Computed properties of Sc4Pd5In (P4/mmm)

The starting structure is a calculated one from the Alexandria database (agm003647303).

How was it computed?
Structure relaxed by r2SCAN in our DFT code. Relaxed separately: the hybrid HSE06 (our DFT code), PBEsol (our DFT code) and the machine-learned potential SevenNet-l3i5.

Computing times, on virtual CPUs of a shared AMD EPYC server
Method | k-points | One run
r2SCAN (our DFT code) | 10×10×2 | 68 s on 1 CPU
PBEsol (our DFT code) | 10×10×2 | 38 s on 1 CPU
r2SCAN+SOC (our DFT code) | 10×10×2 | 85 s on 2 CPUs
r2SCAN-L (VASP) | 10×10×2 | not given
HSE06 (our DFT code) | 10×10×2 | 47 s on 8 CPUs
SevenNet-l3i5 | n/a | under 1 s on 1 CPU
One run is the wall time to compute the 10-atom cell from scratch, at fixed geometry with those k-points, plus any analysis of its bands, orbitals and charges, which differs between methods.

HSE06 tends to make a metal's bands too wide and its moments too large, so a GGA is often nearer to measurement. The density of states is a broadened average over interpolated bands, and can be 20% or more from the value at the Fermi level itself.

Where are the atoms?
The crystal is tetragonal, P4/mmm (No. 123), with a = 3.282 Å, c = 16.532 Å. Its sites are Sc 2g (0, 0, 0.1004), 2g (0, 0, 0.3024); Pd 1c (1/2, 1/2, 0), 2h (1/2, 1/2, 0.2024), 2h (1/2, 1/2, 0.3983); In 1b (0, 0, 1/2).

What is known of its stability?
At 0 K, PBEsol finds no imaginary vibration at the zone centre, though SevenNet-l3i5 finds it unstable, with imaginary vibration in a supercell of 40 atoms (down to 48i cm⁻¹).

What does the calculation predict?
Property | Method and value
Formation energy (eV/atom) | r2SCAN gives −0.874, HSE06 gives −1.000, PBEsol gives −0.836, SevenNet-l3i5 gives −0.850
Volume per atom (Å³) | r2SCAN gives 17.80, HSE06 gives 17.92, PBEsol gives 17.38, SevenNet-l3i5 gives 18.30
Bulk modulus (GPa) | r2SCAN gives 122, PBEsol gives 126, SevenNet-l3i5 gives 112
Density of states at E_F (states/eV per atom) | r2SCAN gives 0.59, HSE06 gives 0.49, PBEsol gives 0.63
Shear modulus (GPa) | r2SCAN gives 40, PBEsol gives 41, SevenNet-l3i5 gives 18
Debye temperature from elasticity (K) | r2SCAN gives 291, PBEsol gives 295, SevenNet-l3i5 gives 201

It has no band gap in r2SCAN. It has none in HSE06 either.